Relaxed structures: Zr2S

A uniaxial stress strained Zr2S along [0001]. Positive strain is tensile. The atoms and the rest of the lattice relaxed, so that the only stress is the imposed one.

Zr2S (P63/mmc), -1.5% uniaxial strain along [0001], relaxed in r2SCAN (our DFT code):
{"group": "P6_3/mmc", "cell": {"a": 3.462, "c": 11.744}, "sites": [["S", "2b", 0, 0, 0.25], ["Zr", "4f", "1/3", "2/3", 0.103]]}

Zr2S (P63/mmc), -1.5% uniaxial strain along [0001], relaxed in PBEsol (our DFT code):
{"group": "P6_3/mmc", "cell": {"a": 3.419, "c": 11.634}, "sites": [["S", "2b", 0, 0, 0.25], ["Zr", "4f", "1/3", "2/3", 0.1042]]}

Zr2S (P63/mmc), -1.5% uniaxial strain along [0001], relaxed in r2SCAN+SOC (our DFT code):
{"group": "P6_3/mmc", "cell": {"a": 3.462, "c": 11.742}, "sites": [["S", "2b", 0, 0, 0.25], ["Zr", "4f", "1/3", "2/3", 0.103]]}

Zr2S (P63/mmc), -1.5% uniaxial strain along [0001], relaxed in OFR2 (VASP):
{"group": "P6_3/mmc", "cell": {"a": 3.436, "c": 11.696}, "sites": [["S", "2b", 0, 0, 0.25], ["Zr", "4f", "1/3", "2/3", 0.103]]}

Zr2S (P63/mmc), -1.5% uniaxial strain along [0001], relaxed in HSE06 (our DFT code):
{"group": "P6_3/mmc", "cell": {"a": 3.442, "c": 11.697}, "sites": [["S", "2b", 0, 0, 0.25], ["Zr", "4f", "1/3", "2/3", 0.103]]}

Zr2S (P63/mmc), -1.5% uniaxial strain along [0001], relaxed in HSEsol (our DFT code):
{"group": "P6_3/mmc", "cell": {"a": 3.417, "c": 11.621}, "sites": [["S", "2b", 0, 0, 0.25], ["Zr", "4f", "1/3", "2/3", 0.1034]]}

Zr2S (P63/mmc), -1.5% uniaxial strain along [0001], relaxed in LDA (CP2K):
{"group": "P6_3/mmc", "cell": {"a": 3.395, "c": 11.527}, "sites": [["S", "2b", 0, 0, 0.25], ["Zr", "4f", "1/3", "2/3", 0.1041]]}

Zr2S (P63/mmc), -0.75% uniaxial strain along [0001], relaxed in r2SCAN (our DFT code):
{"group": "P6_3/mmc", "cell": {"a": 3.454, "c": 11.833}, "sites": [["S", "2b", 0, 0, 0.25], ["Zr", "4f", "1/3", "2/3", 0.1029]]}

Zr2S (P63/mmc), -0.75% uniaxial strain along [0001], relaxed in PBEsol (our DFT code):
{"group": "P6_3/mmc", "cell": {"a": 3.411, "c": 11.723}, "sites": [["S", "2b", 0, 0, 0.25], ["Zr", "4f", "1/3", "2/3", 0.1042]]}

Zr2S (P63/mmc), -0.75% uniaxial strain along [0001], relaxed in r2SCAN+SOC (our DFT code):
{"group": "P6_3/mmc", "cell": {"a": 3.454, "c": 11.832}, "sites": [["S", "2b", 0, 0, 0.25], ["Zr", "4f", "1/3", "2/3", 0.1029]]}

Zr2S (P63/mmc), -0.75% uniaxial strain along [0001], relaxed in OFR2 (VASP):
{"group": "P6_3/mmc", "cell": {"a": 3.427, "c": 11.785}, "sites": [["S", "2b", 0, 0, 0.25], ["Zr", "4f", "1/3", "2/3", 0.1029]]}

Zr2S (P63/mmc), -0.75% uniaxial strain along [0001], relaxed in HSE06 (our DFT code):
{"group": "P6_3/mmc", "cell": {"a": 3.434, "c": 11.786}, "sites": [["S", "2b", 0, 0, 0.25], ["Zr", "4f", "1/3", "2/3", 0.1029]]}

Zr2S (P63/mmc), -0.75% uniaxial strain along [0001], relaxed in HSEsol (our DFT code):
{"group": "P6_3/mmc", "cell": {"a": 3.409, "c": 11.709}, "sites": [["S", "2b", 0, 0, 0.25], ["Zr", "4f", "1/3", "2/3", 0.1032]]}

Zr2S (P63/mmc), -0.75% uniaxial strain along [0001], relaxed in LDA (CP2K):
{"group": "P6_3/mmc", "cell": {"a": 3.387, "c": 11.615}, "sites": [["S", "2b", 0, 0, 0.25], ["Zr", "4f", "1/3", "2/3", 0.1041]]}

Zr2S (P63/mmc), +0.75% uniaxial strain along [0001], relaxed in r2SCAN (our DFT code):
{"group": "P6_3/mmc", "cell": {"a": 3.439, "c": 12.012}, "sites": [["S", "2b", 0, 0, 0.25], ["Zr", "4f", "1/3", "2/3", 0.1028]]}

Zr2S (P63/mmc), +0.75% uniaxial strain along [0001], relaxed in PBEsol (our DFT code):
{"group": "P6_3/mmc", "cell": {"a": 3.394, "c": 11.9}, "sites": [["S", "2b", 0, 0, 0.25], ["Zr", "4f", "1/3", "2/3", 0.1042]]}

Zr2S (P63/mmc), +0.75% uniaxial strain along [0001], relaxed in r2SCAN+SOC (our DFT code):
{"group": "P6_3/mmc", "cell": {"a": 3.439, "c": 12.011}, "sites": [["S", "2b", 0, 0, 0.25], ["Zr", "4f", "1/3", "2/3", 0.1028]]}

Zr2S (P63/mmc), +0.75% uniaxial strain along [0001], relaxed in OFR2 (VASP):
{"group": "P6_3/mmc", "cell": {"a": 3.411, "c": 11.963}, "sites": [["S", "2b", 0, 0, 0.25], ["Zr", "4f", "1/3", "2/3", 0.1028]]}

Zr2S (P63/mmc), +0.75% uniaxial strain along [0001], relaxed in HSE06 (our DFT code):
{"group": "P6_3/mmc", "cell": {"a": 3.42, "c": 11.965}, "sites": [["S", "2b", 0, 0, 0.25], ["Zr", "4f", "1/3", "2/3", 0.1027]]}

Zr2S (P63/mmc), +0.75% uniaxial strain along [0001], relaxed in HSEsol (our DFT code):
{"group": "P6_3/mmc", "cell": {"a": 3.394, "c": 11.886}, "sites": [["S", "2b", 0, 0, 0.25], ["Zr", "4f", "1/3", "2/3", 0.1031]]}

Zr2S (P63/mmc), +0.75% uniaxial strain along [0001], relaxed in LDA (CP2K):
{"group": "P6_3/mmc", "cell": {"a": 3.37, "c": 11.791}, "sites": [["S", "2b", 0, 0, 0.25], ["Zr", "4f", "1/3", "2/3", 0.1041]]}

Zr2S (P63/mmc), +1.5% uniaxial strain along [0001], relaxed in r2SCAN (our DFT code):
{"group": "P6_3/mmc", "cell": {"a": 3.432, "c": 12.101}, "sites": [["S", "2b", 0, 0, 0.25], ["Zr", "4f", "1/3", "2/3", 0.1028]]}

Zr2S (P63/mmc), +1.5% uniaxial strain along [0001], relaxed in PBEsol (our DFT code):
{"group": "P6_3/mmc", "cell": {"a": 3.386, "c": 11.988}, "sites": [["S", "2b", 0, 0, 0.25], ["Zr", "4f", "1/3", "2/3", 0.1042]]}

Zr2S (P63/mmc), +1.5% uniaxial strain along [0001], relaxed in LDA (Quantum ESPRESSO):
{"group": "P6_3/mmc", "cell": {"a": 3.359, "c": 11.919}, "sites": [["S", "2b", 0, 0, 0.25], ["Zr", "4f", "1/3", "2/3", 0.1039]]}

Zr2S (P63/mmc), +1.5% uniaxial strain along [0001], relaxed in r2SCAN+SOC (our DFT code):
{"group": "P6_3/mmc", "cell": {"a": 3.432, "c": 12.1}, "sites": [["S", "2b", 0, 0, 0.25], ["Zr", "4f", "1/3", "2/3", 0.1028]]}

Zr2S (P63/mmc), +1.5% uniaxial strain along [0001], relaxed in OFR2 (VASP):
{"group": "P6_3/mmc", "cell": {"a": 3.404, "c": 12.053}, "sites": [["S", "2b", 0, 0, 0.25], ["Zr", "4f", "1/3", "2/3", 0.1028]]}

Zr2S (P63/mmc), +1.5% uniaxial strain along [0001], relaxed in HSE06 (our DFT code):
{"group": "P6_3/mmc", "cell": {"a": 3.413, "c": 12.054}, "sites": [["S", "2b", 0, 0, 0.25], ["Zr", "4f", "1/3", "2/3", 0.1027]]}

Zr2S (P63/mmc), +1.5% uniaxial strain along [0001], relaxed in HSEsol (our DFT code):
{"group": "P6_3/mmc", "cell": {"a": 3.387, "c": 11.975}, "sites": [["S", "2b", 0, 0, 0.25], ["Zr", "4f", "1/3", "2/3", 0.1031]]}

Zr2S (P63/mmc), +1.5% uniaxial strain along [0001], other dimensions held, relaxed in r2SCAN (our DFT code):
{"group": "P6_3/mmc", "cell": {"a": 3.446, "c": 12.101}, "sites": [["S", "2b", 0, 0, 0.25], ["Zr", "4f", "1/3", "2/3", 0.1029]]}

Zr2S (P63/mmc), +1.5% uniaxial strain along [0001], other dimensions held, relaxed in PBEsol (our DFT code):
{"group": "P6_3/mmc", "cell": {"a": 3.402, "c": 11.988}, "sites": [["S", "2b", 0, 0, 0.25], ["Zr", "4f", "1/3", "2/3", 0.1043]]}

Zr2S (P63/mmc), +1.5% uniaxial strain along [0001], other dimensions held, relaxed in r2SCAN+SOC (our DFT code):
{"group": "P6_3/mmc", "cell": {"a": 3.446, "c": 12.1}, "sites": [["S", "2b", 0, 0, 0.25], ["Zr", "4f", "1/3", "2/3", 0.1029]]}

Zr2S (P63/mmc), +1.5% uniaxial strain along [0001], other dimensions held, relaxed in OFR2 (VASP):
{"group": "P6_3/mmc", "cell": {"a": 3.419, "c": 12.053}, "sites": [["S", "2b", 0, 0, 0.25], ["Zr", "4f", "1/3", "2/3", 0.1029]]}

Zr2S (P63/mmc), +1.5% uniaxial strain along [0001], other dimensions held, relaxed in HSE06 (our DFT code):
{"group": "P6_3/mmc", "cell": {"a": 3.427, "c": 12.054}, "sites": [["S", "2b", 0, 0, 0.25], ["Zr", "4f", "1/3", "2/3", 0.1027]]}

Zr2S (P63/mmc), +1.5% uniaxial strain along [0001], other dimensions held, relaxed in HSEsol (our DFT code):
{"group": "P6_3/mmc", "cell": {"a": 3.401, "c": 11.975}, "sites": [["S", "2b", 0, 0, 0.25], ["Zr", "4f", "1/3", "2/3", 0.1031]]}

Zr2S (P63/mmc), +1.5% uniaxial strain along [0001], other dimensions held, relaxed in LDA (CP2K):
{"group": "P6_3/mmc", "cell": {"a": 3.379, "c": 11.878}, "sites": [["S", "2b", 0, 0, 0.25], ["Zr", "4f", "1/3", "2/3", 0.1042]]}
